Relaxed structures: CdHgTe2

The outermost plane of Te on both faces of a (11-20) film of CdHgTe2 was replaced by S or Se. The film has 12 atoms in its cell. They relaxed, at the in-plane lattice that an earlier step gave it.

A (11-20) film of CdHgTe2, about 7 Å thick ({110} on the underlying cubic axes), relaxed in PBE (VASP):
12
Lattice="8.1027 -0.0021 0 -2.7081 7.6513 0 0 0 17.7042" pbc="T T F"
Te 6.786 0.964 6.328
Te 1.329 4.78 6.3
Cd -1.162 3.682 7.017
Hg 1.598 7.496 7.001
Cd 7.9 0.151 8.852
Te 2.54 1.08 8.852
Hg 2.343 4.01 8.852
Te 5.186 4.898 8.852
Cd -1.162 3.682 10.687
Hg 1.598 7.496 10.703
Te 6.786 0.964 11.376
Te 1.329 4.78 11.404

A (11-20) film of CdHgTe2, about 7 Å thick ({110} on the underlying cubic axes), with S for the outermost Te, relaxed in PBE (VASP):
12
Lattice="8.1027 -0.0021 0 -2.7081 7.6513 0 0 0 18.0814" pbc="T T F"
S 6.632 1.074 6.919
S 1.198 4.875 6.901
Cd -1.036 3.611 7.308
Hg 1.749 7.371 7.281
Cd 7.846 0.205 9.041
Te 2.52 1.06 9.041
Hg 2.428 3.927 9.041
Te 5.19 4.927 9.041
Cd -1.036 3.611 10.774
Hg 1.749 7.371 10.8
S 6.632 1.074 11.162
S 1.198 4.875 11.18

A (11-20) film of CdHgTe2, about 7 Å thick ({110} on the underlying cubic axes), with Se for the outermost Te, relaxed in PBE (VASP):
12
Lattice="8.1027 -0.0021 0 -2.7081 7.6513 0 0 0 18.0814" pbc="T T F"
Se 6.7 1.03 6.748
Se 1.254 4.828 6.723
Hg 1.677 7.426 7.246
Cd -1.086 3.64 7.266
Cd 7.861 0.187 9.041
Te 2.524 1.067 9.041
Hg 2.405 3.96 9.041
Te 5.19 4.92 9.041
Cd -1.086 3.64 10.815
Hg 1.677 7.426 10.836
Se 6.7 1.03 11.333
Se 1.254 4.828 11.359
